Relaxed structures: La2YCu3O6

Biaxial strain was applied to La2YCu3O6 in the (001) plane. Positive strain is tensile. Indices refer to the conventional cell of the ordered crystal (C2/m). The atoms and the rest of the lattice relaxed, so that the only stress is the imposed one.

La2YCu3O6 (C2/m), -1.5% biaxial strain in the (001) plane, relaxed in PBEsol (VASP):
{"group": "C2/m", "cell": {"a": 15.349, "b": 3.655, "c": 7.189, "beta": 98.69}, "sites": [["Cu", "2a", 0, 0, 0], ["Cu", "4i", 0.1619, 0.5, 0.3264], ["La", "4i", 0.1646, 0.5, 0.8262], ["O", "4i", 0.0619, 0, 0.806], ["O", "4i", 0.0909, 0.5, 0.5031], ["O", "4i", 0.2342, 0.5, 0.1522], ["Y", "2c", 0, 0, 0.5]]}

La2YCu3O6 (C2/m), +1.5% biaxial strain in the (001) plane, relaxed in PBEsol (VASP):
{"group": "C2/m", "cell": {"a": 15.816, "b": 3.767, "c": 6.918, "beta": 98.98}, "sites": [["Cu", "2a", 0, 0, 0], ["Cu", "4i", 0.1618, 0.5, 0.3251], ["La", "4i", 0.1648, 0.5, 0.8254], ["O", "4i", 0.0676, 0, 0.8126], ["O", "4i", 0.0864, 0.5, 0.4943], ["O", "4i", 0.2392, 0.5, 0.1604], ["Y", "2c", 0, 0, 0.5]]}

La2YCu3O6 (C2/m), +3% biaxial strain in the (001) plane, relaxed in PBEsol (VASP):
{"group": "C2/m", "cell": {"a": 16.05, "b": 3.823, "c": 6.783, "beta": 99.1}, "sites": [["Cu", "2a", 0, 0, 0], ["Cu", "4i", 0.1619, 0.5, 0.3249], ["La", "4i", 0.1649, 0.5, 0.8252], ["O", "4i", 0.07, 0, 0.816], ["O", "4i", 0.0845, 0.5, 0.4901], ["O", "4i", 0.2412, 0.5, 0.1647], ["Y", "2c", 0, 0, 0.5]]}

La2YCu3O6 (C2/m), +3% biaxial strain in the (001) plane, other dimensions held, relaxed in PBEsol (VASP):
{"group": "C2/m", "cell": {"a": 16.05, "b": 3.823, "c": 7.06, "beta": 99.12}, "sites": [["Cu", "2a", 0, 0, 0], ["Cu", "4i", 0.1624, 0.5, 0.327], ["La", "4i", 0.1647, 0.5, 0.8263], ["O", "4i", 0.0667, 0, 0.8123], ["O", "4i", 0.0876, 0.5, 0.4961], ["O", "4i", 0.2386, 0.5, 0.1608], ["Y", "2c", 0, 0, 0.5]]}
